Relaxed structures: Cu2InFeSe4

Films of Cu2InFeSe4 with (100) faces were cut to different thicknesses. Each has the bulk's composition, and bare surfaces. Indices refer to the conventional cell of the ordered crystal (I-42m). On the tetragonal axes of the simpler crystal in which Fe and In aren't told apart, (100) is of the type {110}. The in-plane lattice was held at the bulk's, and all atoms relaxed.

Cu2InFeSe4 (I-42m), spin-polarized, relaxed in r2SCAN:
{"group": "I-42m", "cell": {"a": 5.71, "c": 11.228}, "sites": [["Cu", "4d", 0, 0.5, 0.25], ["Fe", "2a", 0, 0, 0], ["In", "2b", 0, 0, 0.5], ["Se", "8i", 0.2342, 0.2342, 0.8668]]}

Cu2InFeSe4 (I-42m), spin-polarized, relaxed in PBEsol:
{"group": "I-42m", "cell": {"a": 5.648, "c": 11.066}, "sites": [["Cu", "4d", 0, 0.5, 0.25], ["Fe", "2a", 0, 0, 0], ["In", "2b", 0, 0, 0.5], ["Se", "8i", 0.2301, 0.2301, 0.8661]]}

The (100) surface of Cu2InFeSe4 (I-42m), 5.6 Å film, spin-polarized, relaxed in r2SCAN:
16
Lattice="5.7099 0 0 0 11.2285 0 0 0 18.4237" pbc="T T F"
Se 1.65 4.218 6.568
Se 4.06 7.01 6.568
In 2.855 0 7.154
Fe 2.855 5.614 7.895
Cu 0.346 3.526 8.278
Cu 5.364 7.702 8.278
Se 1.266 1.458 9.034
Se 4.444 9.771 9.034
Se 4.121 4.157 9.39
Se 1.589 7.072 9.39
Cu 3.201 2.088 10.146
Cu 2.509 9.141 10.146
Fe 0 0 10.528
In 0 5.614 11.27
Se 4.505 1.396 11.856
Se 1.205 9.832 11.856

The (100) surface of Cu2InFeSe4 (I-42m), 5.6 Å film, spin-polarized, relaxed in PBEsol:
16
Lattice="5.6485 0 0 0 11.0658 0 0 0 18.4237" pbc="T T F"
Se 1.716 4.179 6.63
Se 3.933 6.887 6.63
In 2.824 0 7.163
Fe 2.824 5.533 7.992
Cu 0.393 3.568 8.356
Cu 5.255 7.498 8.356
Se 1.235 1.439 9.016
Se 4.414 9.627 9.016
Se 4.059 4.094 9.407
Se 1.59 6.972 9.407
Cu 3.218 1.965 10.068
Cu 2.431 9.101 10.068
Fe 0 0 10.432
In 0 5.533 11.26
Se 4.54 1.354 11.794
Se 1.109 9.712 11.794

The (100) surface of Cu2InFeSe4 (I-42m), 8.5 Å film, spin-polarized, relaxed in r2SCAN:
24
Lattice="5.7099 0 0 0 11.2285 0 0 0 21.2479" pbc="T T F"
Se 1.071 4.724 6.557
Se 4.639 6.504 6.557
In 2.855 0 7.247
Fe 2.855 5.614 7.783
Cu 0.477 3.3 8.246
Cu 5.233 7.928 8.246
Se 1.35 1.388 9.226
Se 4.123 4.04 9.186
Se 1.587 7.188 9.186
Se 4.36 9.841 9.226
Fe 0 0 10.624
Cu 2.855 2.613 10.624
In 0 5.614 10.624
Cu 2.855 8.615 10.624
Se 4.36 1.388 12.022
Se 1.35 9.841 12.022
Se 1.587 4.04 12.062
Se 4.123 7.188 12.062
Cu 5.233 3.3 13.002
Cu 0.477 7.928 13.002
Fe 2.855 5.614 13.465
In 2.855 0 14.001
Se 4.639 4.724 14.691
Se 1.071 6.504 14.691

The (100) surface of Cu2InFeSe4 (I-42m), 8.5 Å film, spin-polarized, relaxed in PBEsol:
24
Lattice="5.6485 0 0 0 11.0658 0 0 0 21.2479" pbc="T T F"
Se 1.093 4.773 6.592
Se 4.555 6.293 6.592
In 2.824 0 7.341
Fe 2.824 5.533 7.878
Cu 0.61 3.394 8.354
Cu 5.038 7.672 8.354
Se 4.071 3.983 9.134
Se 1.577 7.083 9.134
Se 1.321 1.395 9.276
Se 4.327 9.671 9.276
Fe 0 0 10.624
Cu 2.824 2.63 10.624
In 0 5.533 10.624
Cu 2.824 8.436 10.624
Se 4.327 1.395 11.971
Se 1.321 9.671 11.971
Se 1.577 3.983 12.114
Se 4.071 7.083 12.114
Cu 5.038 3.394 12.894
Cu 0.61 7.672 12.894
Fe 2.824 5.533 13.369
In 2.824 0 13.907
Se 4.555 4.773 14.656
Se 1.093 6.293 14.656

The (100) surface of Cu2InFeSe4 (I-42m), 11.3 Å film, spin-polarized, relaxed in r2SCAN:
32
Lattice="5.7099 0 0 0 11.2285 0 0 0 24.0721" pbc="T T F"
Se 1.068 4.731 6.5
Se 4.642 6.498 6.5
In 2.855 0 7.28
Fe 2.855 5.614 7.735
Cu 0.477 3.326 8.214
Cu 5.233 7.902 8.214
Se 4.101 4.032 9.149
Se 1.609 7.197 9.149
Se 1.338 1.42 9.238
Se 4.372 9.809 9.238
In 0 5.614 10.513
Fe 0 0 10.612
Cu 2.774 2.722 10.647
Cu 2.936 8.507 10.647
Se 4.346 1.468 11.964
Se 1.364 9.76 11.964
Se 1.491 4.146 12.108
Se 4.219 7.082 12.108
Cu 5.629 2.893 13.425
Cu 0.081 8.336 13.425
Fe 2.855 5.614 13.46
In 2.855 0 13.559
Se 4.193 4.195 14.834
Se 1.517 7.034 14.834
Se 1.246 1.582 14.923
Se 4.464 9.646 14.923
Cu 3.332 2.288 15.859
Cu 2.378 8.94 15.859
Fe 0 0 16.337
In 0 5.614 16.792
Se 3.923 0.884 17.572
Se 1.787 10.345 17.572

The (100) surface of Cu2InFeSe4 (I-42m), 11.3 Å film, spin-polarized, relaxed in PBEsol:
32
Lattice="5.6485 0 0 0 11.0658 0 0 0 24.0721" pbc="T T F"
Se 1.124 4.807 6.695
Se 4.525 6.259 6.695
In 2.824 0 7.289
Fe 2.824 5.533 7.947
Cu 0.642 3.437 8.461
Cu 5.007 7.628 8.461
Se 4.048 3.989 9.138
Se 1.6 7.077 9.138
Se 1.336 1.374 9.25
Se 4.312 9.692 9.25
Fe 0 0 10.604
Cu 2.72 2.71 10.631
In 0 5.533 10.627
Cu 2.929 8.356 10.631
Se 4.335 1.485 11.887
Se 1.313 9.581 11.887
Se 1.511 4.048 12.185
Se 4.137 7.018 12.185
In 2.824 0 13.445
Cu 5.544 2.823 13.441
Cu 0.105 8.243 13.441
Fe 2.824 5.533 13.468
Se 4.16 4.159 14.822
Se 1.488 6.907 14.822
Se 1.224 1.544 14.934
Se 4.425 9.522 14.934
Cu 3.466 2.095 15.611
Cu 2.183 8.97 15.611
Fe 0 0 16.125
In 0 5.533 16.784
Se 3.948 0.726 17.377
Se 1.701 10.34 17.377

The (100) surface of Cu2InFeSe4 (I-42m), 14.1 Å film, spin-polarized, relaxed in r2SCAN:
40
Lattice="5.7099 0 0 0 11.2285 0 0 0 26.8964" pbc="T T F"
Se 1.072 4.727 6.486
Se 4.637 6.501 6.486
In 2.855 0 7.246
Fe 2.855 5.614 7.724
Cu 0.48 3.331 8.201
Cu 5.23 7.897 8.201
Se 4.109 4.041 9.148
Se 1.601 7.187 9.148
Se 1.346 1.42 9.215
Se 4.363 9.808 9.215
In 0 5.614 10.521
Fe 0 0 10.576
Cu 2.777 2.724 10.626
Cu 2.933 8.505 10.626
Se 4.372 1.488 11.941
Se 1.338 9.741 11.941
Se 1.499 4.131 12.112
Se 4.21 7.098 12.112
In 2.855 0 13.448
Cu 0 2.81 13.448
Fe 2.855 5.614 13.448
Cu 0 8.418 13.448
Se 4.21 4.131 14.785
Se 1.499 7.098 14.785
Se 1.338 1.488 14.955
Se 4.372 9.741 14.955
Fe 0 0 16.321
Cu 2.933 2.724 16.271
Cu 2.777 8.505 16.271
In 0 5.614 16.375
Se 4.363 1.42 17.682
Se 1.601 4.041 17.748
Se 4.109 7.187 17.748
Se 1.346 9.808 17.682
Cu 5.23 3.331 18.696
Cu 0.48 7.897 18.696
Fe 2.855 5.614 19.172
In 2.855 0 19.65
Se 4.637 4.727 20.411
Se 1.072 6.501 20.411

The (100) surface of Cu2InFeSe4 (I-42m), 14.1 Å film, spin-polarized, relaxed in PBEsol:
40
Lattice="5.6485 0 0 0 11.0658 0 0 0 26.8964" pbc="T T F"
Se 1.093 4.786 6.61
Se 4.555 6.279 6.61
In 2.824 0 7.347
Fe 2.824 5.533 7.889
Cu 0.634 3.418 8.386
Cu 5.015 7.648 8.386
Se 4.062 3.973 9.13
Se 1.586 7.093 9.13
Se 1.327 1.399 9.283
Se 4.322 9.667 9.283
Fe 0 0 10.62
Cu 2.759 2.71 10.641
In 0 5.533 10.588
Cu 2.89 8.355 10.641
Se 4.35 1.484 11.923
Se 1.298 9.582 11.923
Se 1.517 4.065 12.155
Se 4.132 7.001 12.155
In 2.824 0 13.448
Cu 0 2.77 13.448
Fe 2.824 5.533 13.448
Cu 0 8.296 13.448
Se 4.132 4.065 14.741
Se 1.517 7.001 14.741
Se 1.298 1.484 14.973
Se 4.35 9.582 14.973
Fe 0 0 16.277
Cu 2.89 2.71 16.255
In 0 5.533 16.309
Cu 2.759 8.355 16.255
Se 4.322 1.399 17.613
Se 1.327 9.667 17.613
Se 1.586 3.973 17.766
Se 4.062 7.093 17.766
Cu 5.015 3.418 18.511
Cu 0.634 7.648 18.511
Fe 2.824 5.533 19.007
In 2.824 0 19.55
Se 4.555 4.786 20.286
Se 1.093 6.279 20.286
